Relaxed structures: Ga2AlNAs2

Films of Ga2AlNAs2 with (010) faces were cut to different thicknesses. Each has the bulk's composition, and bare surfaces. Indices refer to the conventional cell of the ordered crystal (Imm2). On the tetragonal axes of the simpler crystal in which Al and Ga aren't told apart, (010) is of the type {100}. The in-plane lattice was held at the bulk's, and all atoms relaxed.

The (010) surface of Ga2AlNAs2 (Imm2), 3.8 Å film, relaxed in PBE (VASP):
12
Lattice="15.6488 0 0 0 3.7433 0 0 0 14.9147" pbc="T T F"
As 4.292 0 5.607
As 13.603 0 5.681
Ga 2.864 1.872 6.047
Al 0.332 0 6.145
N 0.987 1.872 6.204
Ga 13.133 1.872 7.101
Ga 5.309 0 7.814
N 8.811 0 8.71
Al 8.156 1.872 8.77
Ga 10.688 0 8.868
As 5.778 1.872 9.234
As 12.116 1.872 9.308

The (010) surface of Ga2AlNAs2 (Imm2), 5.7 Å film, relaxed in PBE (VASP):
18
Lattice="15.6488 0 0 0 3.7433 0 0 0 16.8294" pbc="T T F"
As 14.751 0 6.12
As 3.658 0 6.153
N 8.88 0 6.758
Al 8.37 1.872 6.784
Ga 13.423 1.872 6.776
Ga 2.351 1.872 6.91
Al 0.183 0 8.415
Ga 4.789 0 8.415
Ga 9.989 0 8.415
N 1.077 1.872 8.415
As 6.449 1.872 8.415
As 11.574 1.872 8.415
Ga 2.351 1.872 9.919
Al 8.37 1.872 10.046
N 8.88 0 10.072
Ga 13.423 1.872 10.054
As 3.658 0 10.676
As 14.751 0 10.71

The (010) surface of Ga2AlNAs2 (Imm2), 7.7 Å film, relaxed in PBE (VASP):
24
Lattice="15.6488 0 0 0 3.7433 0 0 0 18.7441" pbc="T T F"
As 3.388 0 6.139
As 14.817 0.001 6.291
N 8.988 0.001 6.704
Al 8.508 1.873 6.696
Ga 13.508 1.872 6.979
Ga 2.328 1.872 7.209
Ga 5.013 0.001 8.016
As 6.537 1.872 8.127
Ga 10.082 0.001 8.338
As 11.619 1.873 8.508
Al 0.199 0 8.586
N 1.083 1.872 8.716
N 8.907 0.001 10.029
As 3.795 0 10.236
Al 8.023 1.873 10.158
Ga 2.258 1.871 10.406
As 14.361 0 10.617
Ga 12.837 1.872 10.728
Ga 10.152 0.001 11.535
Ga 5.684 0.001 11.765
Al 0.684 0 12.049
N 1.163 1.872 12.04
As 6.993 1.872 12.453
As 11.213 1.873 12.605
